Relaxed structures: LaNiSi2

The outermost plane of La on both faces of a (11-20) film of LaNiSi2 was replaced by Y, Ce or Nd. The film has 16 atoms in its cell. They relaxed, at the in-plane lattice that an earlier step gave it.

A (11-20) film of LaNiSi2, about 8 Å thick (on the ordered crystal's own axes), relaxed in PBEsol:
16
Lattice="5.8341 0 0 -2.6161 6.2406 0 0 0 18.8602" pbc="T T F"
Si 1.571 1.886 6.488
La -1.308 3.12 6.458
Si 1.647 4.355 6.488
Ni 2.917 0 6.645
La 0 0 8.378
Si 3.081 1.356 8.454
Ni 1.609 3.12 8.526
Si 0.137 4.885 8.454
Ni 2.917 0 10.334
Si 1.445 1.764 10.406
Si 1.773 4.476 10.406
La -1.308 3.12 10.482
Ni 1.609 3.12 12.215
La 0 0 12.402
Si 2.955 1.234 12.372
Si 0.263 5.006 12.372

A (11-20) film of LaNiSi2, about 8 Å thick (on the ordered crystal's own axes), relaxed in r2SCAN:
16
Lattice="5.8341 0 0 -2.6161 6.2406 0 0 0 18.8602" pbc="T T F"
La -1.308 3.12 6.395
Si 1.576 1.889 6.471
Si 1.642 4.351 6.471
Ni 2.917 0 6.628
La 0 0 8.372
Si 3.067 1.352 8.44
Si 0.151 4.888 8.44
Ni 1.609 3.12 8.523
Ni 2.917 0 10.337
Si 1.459 1.768 10.42
Si 1.759 4.473 10.42
La -1.308 3.12 10.488
Ni 1.609 3.12 12.232
Si 2.95 1.231 12.389
Si 0.268 5.01 12.389
La 0 0 12.465

A (11-20) film of LaNiSi2, about 8 Å thick (on the ordered crystal's own axes), with Y for the outermost La, relaxed in PBEsol:
16
Lattice="5.8341 0 0 -2.6161 6.2406 0 0 0 18.9442" pbc="T T F"
Si 1.57 1.908 6.506
Si 1.648 4.332 6.506
Ni 2.917 0 6.683
Y -1.308 3.12 6.728
La 0 0 8.386
Si 3.075 1.351 8.495
Si 0.143 4.89 8.495
Ni 1.609 3.12 8.574
Ni 2.917 0 10.37
Si 1.451 1.769 10.449
Si 1.767 4.471 10.449
La -1.308 3.12 10.558
Y 0 0 12.216
Ni 1.609 3.12 12.261
Si 2.956 1.212 12.439
Si 0.262 5.029 12.439

A (11-20) film of LaNiSi2, about 8 Å thick (on the ordered crystal's own axes), with Y for the outermost La, relaxed in r2SCAN:
16
Lattice="5.8341 0 0 -2.6161 6.2406 0 0 0 18.9442" pbc="T T F"
Si 1.575 1.914 6.485
Si 1.643 4.326 6.485
Ni 2.917 0 6.667
Y -1.308 3.12 6.684
La 0 0 8.375
Si 3.062 1.349 8.482
Si 0.156 4.891 8.482
Ni 1.609 3.12 8.571
Ni 2.917 0 10.373
Si 1.464 1.771 10.462
Si 1.754 4.469 10.462
La -1.308 3.12 10.569
Y 0 0 12.26
Ni 1.609 3.12 12.277
Si 2.951 1.206 12.459
Si 0.267 5.035 12.459

A (11-20) film of LaNiSi2, about 8 Å thick (on the ordered crystal's own axes), with Ce for the outermost La, spin-polarized, relaxed in PBEsol:
16
Lattice="5.8341 0 0 -2.6161 6.2406 0 0 0 18.9442" pbc="T T F"
Si 1.569 1.902 6.523
Si 1.649 4.338 6.523
Ce -1.308 3.12 6.6
Ni 2.917 0 6.699
La 0 0 8.394
Si 3.088 1.36 8.5
Si 0.13 4.881 8.5
Ni 1.609 3.12 8.572
Ni 2.917 0 10.373
Si 1.439 1.76 10.444
Si 1.779 4.48 10.444
La -1.308 3.12 10.55
Ni 1.609 3.12 12.246
Ce 0 0 12.345
Si 2.957 1.218 12.421
Si 0.261 5.023 12.421

A (11-20) film of LaNiSi2, about 8 Å thick (on the ordered crystal's own axes), with Nd for the outermost La, spin-polarized, relaxed in PBEsol:
16
Lattice="5.8341 0 0 -2.6161 6.2406 0 0 0 18.9442" pbc="T T F"
Si 1.588 1.9 6.522
Nd -1.308 3.12 6.545
Si 1.63 4.341 6.522
Ni 2.917 0 6.689
La 0 0 8.405
Si 3.084 1.356 8.499
Si 0.134 4.884 8.499
Ni 1.609 3.12 8.567
Ni 2.917 0 10.378
Si 1.442 1.764 10.445
Si 1.776 4.476 10.445
La -1.308 3.12 10.54
Ni 1.609 3.12 12.255
Nd 0 0 12.4
Si 2.938 1.221 12.423
Si 0.28 5.02 12.423
